Zn2WO4 (C2/c)

The starting structure is a calculated one from the Open Quantum Materials Database.

Structure relaxed by r2SCAN in our DFT code. Relaxed separately: the hybrid HSE06 (our DFT code), PBEsol (our DFT code) and the machine-learned potential PET-MAD-S 1.6.

Computing times, on virtual CPUs of a shared AMD EPYC server
Method | k-points | One run
r2SCAN (our DFT code) | 4×4×6 | 62 s on 1 CPU
r2SCAN (VASP) | 4×4×6 | not given
PBEsol (our DFT code) | 4×4×6 | 40 s on 1 CPU
r2SCAN (our DFT code, second run) | 4×4×6 | 34 s on 1 CPU
HSE06 (our DFT code) | 4×4×6 | 53 s on 4 CPUs
HISS (our DFT code) | 3×3×3 | 72 s on 1 CPU
PET-MAD-S 1.6 | n/a | under 1 s on 1 CPU
One run is the wall time to compute the 14-atom cell from scratch, at fixed geometry with those k-points, plus any analysis of its bands, orbitals and charges, which differs between methods.

Spin-orbit coupling is left out of the properties listed below, though the crystal holds W.

Monoclinic, C2/c (No. 15), with a = 7.925 Å, b = 10.903 Å, c = 4.787 Å, β = 115.2°
O 8f (0.348, 0.0498, 0.342), 8f (0.151, 0.2948, 0.176)
Zn 8f (0.357, 0.3808, 0.034)
W 4e (0, 0.3970, 1/4)

W has 6 O at 1.78 to 2.21 Å.

Property | Method and value
Band gap (eV) | r2SCAN gives 1.44, HSE06 gives 2.08, PBEsol gives 1.17
Formation energy (eV/atom) | r2SCAN gives −1.758, HSE06 gives −1.612, PBEsol gives −1.622
Volume per atom (Å³) | r2SCAN gives 13.36, HSE06 gives 13.62, PBEsol gives 13.26, PET-MAD-S 1.6 gives 13.42
Bulk modulus (GPa) | PBEsol gives 90, PET-MAD-S 1.6 gives 86
Harmonic-mean electron mass (m_e) | r2SCAN gives 0.745, PBEsol gives 0.680
Harmonic-mean hole mass (m_e) | r2SCAN gives 0.52, PBEsol gives 0.45
Shear modulus (GPa) | PBEsol gives 43, PET-MAD-S 1.6 gives 41
Debye temperature from elasticity (K) | PBEsol gives 354, PET-MAD-S 1.6 gives 346
Highest TO phonon at Γ (cm⁻¹) | PBEsol gives 855, PET-MAD-S 1.6 gives 839

In r2SCAN the gap is nearly direct; the valence edge is mainly Zn s and O p.

At 0 K, PBEsol finds no imaginary vibration at the zone centre.